Pd4Ni2Sn2Ge (Pm)

Pd4Ni2Sn2Ge was derived from Pd4Ni2Ge3 (Amm2; itself made from Pd2Ge by substitution) by replacing 66.7% of the Ge by Sn in an ordered pattern.

VASP relaxed the cell in r2SCAN, with PBE PAW potentials (Ni, Ge_d, Pd, Sn_d), a 500 eV cutoff, Gaussian smearing of 0.1 eV. A copy was also relaxed with PBEsol (VASP) and the machine-learned potential MACE-MPA-0.

Computing times, on virtual CPUs of a shared Intel Xeon server
Method | k-points | One run
r2SCAN (VASP) | 8×5×5 | not given
r2SCAN (GPAW) | 8×5×5 | 8.2 min on 8 CPUs
PBEsol (VASP) | 8×5×5 | not given
TPSS (VASP) | 8×5×5 | not given
MACE-MPA-0 | n/a | under 1 s on 1 CPU
One run is the wall time to compute the 9-atom cell from scratch, at fixed geometry with those k-points, plus any analysis of its bands, orbitals and charges, which differs between methods.

The properties listed below are for a state with no moment on Ni. The density of states is a broadened average over interpolated bands, and can be 20% or more from the value at the Fermi level itself.

Property | Method and value
Formation energy (eV/atom) | r2SCAN gives −0.352, PBEsol gives −0.407, MACE-MPA-0 gives −0.392
Volume per atom (Å³) | r2SCAN gives 15.62, PBEsol gives 15.29, MACE-MPA-0 gives 15.95
Bulk modulus (GPa) | MACE-MPA-0 gives 131
Density of states within 0.4 eV of E_F (states/eV per atom) | r2SCAN gives 0.34, PBEsol gives 0.37

It has no band gap in r2SCAN, and the states at the Fermi level are mainly Pd d and Ni d.

At 0 K, MACE-MPA-0 finds a vibration that is very soft or unstable.

The crystal is monoclinic, Pm (No. 6), with a = 6.274 Å, b = 3.869 Å, c = 6.406 Å, β = 115.3°. Its sites are Ni 1a (0.747, 0, 0.008), 1a (0.951, 0, 0.716); Sn 1a (0.335, 0, 0.688), 1b (0.990, 1/2, 0.980); Ge 1a (0.681, 0, 0.335); Pd 1b (0.988, 1/2, 0.411), 1b (0.456, 1/2, 0.041), 1b (0.594, 1/2, 0.573), 1a (0.258, 0, 0.249).